Computed properties of V2CoNi2Si4 (P3m1)

This crystal was derived from Mo2CoNi2Si4 (P3m1; itself made from NiSi2 by substitution) by replacing Mo by V.

Method
The geometry is from r2SCAN (our DFT code, 500 eV cutoff) under symmetry constraints. Values from the hybrid HSE06 (our DFT code) and PBEsol (our DFT code) follow a separate relaxation.

Computing times, on virtual CPUs of a shared AMD EPYC server
Method | k-points | One run
r2SCAN (our DFT code) | 9×9×3 | 1.6 min on 1 CPU
r2SCAN (VASP) | 9×9×3 | not given
PBEsol (our DFT code) | 9×9×3 | 65 s on 1 CPU
r2SCAN+SOC (VASP) | 9×9×3 | not given
SCAN (VASP) | 9×9×3 | not given
MGGAC (VASP) | 9×9×3 | not given
HSE06 (our DFT code) | 9×9×3 | 89 s on 8 CPUs
One run is the wall time to compute the 9-atom cell from scratch, at fixed geometry with those k-points, plus any analysis of its bands, orbitals and charges, which differs between methods.

r2SCAN tends to overstate a metal's moments. HSE06 tends to make a metal's bands too wide and its moments too large, so a GGA is often nearer to measurement. The density of states is a broadened average over interpolated bands, and can be 20% or more from the value at the Fermi level itself. Bulk V2CoNi2Si4 was computed with parallel spins. At its relaxed geometry under PBEsol, one antiparallel start ends within 15 meV per magnetic atom, so the true order is left open. That test may not hold for r2SCAN, which finds much larger moments.

Structure
The crystal is trigonal, P3m1 (No. 156), with a = 3.779 Å, c = 9.701 Å. Its sites are Si 1c (2/3, 1/3, 0.916), 1c (2/3, 1/3, 0.414), 1a (0, 0, 0.248), 1b (1/3, 2/3, 0.096); Co 1b (1/3, 2/3, 0.333); Ni 1a (0, 0, 0.004), 1c (2/3, 1/3, 0.664); V 1a (0, 0, 0.753), 1b (1/3, 2/3, 0.573).

Properties
Property | r2SCAN | HSE06 | PBEsol
Formation energy (eV/atom) | −0.201 | n/a | −0.261
Spin moment per atom (μB) | 0.17 | 0.27 | 0.16
Volume per atom (Å³) | 13.33 | n/a | 13.21
Bulk modulus (GPa) | n/a | n/a | 179
Density of states at E_F (states/eV per atom) | 0.40 | 0.27 | 0.59

It has no band gap in r2SCAN. It has none in HSE06 either.

Stability
At 0 K, the machine-learned potential PET-OMat-S finds no imaginary vibration in a supercell of 36 atoms.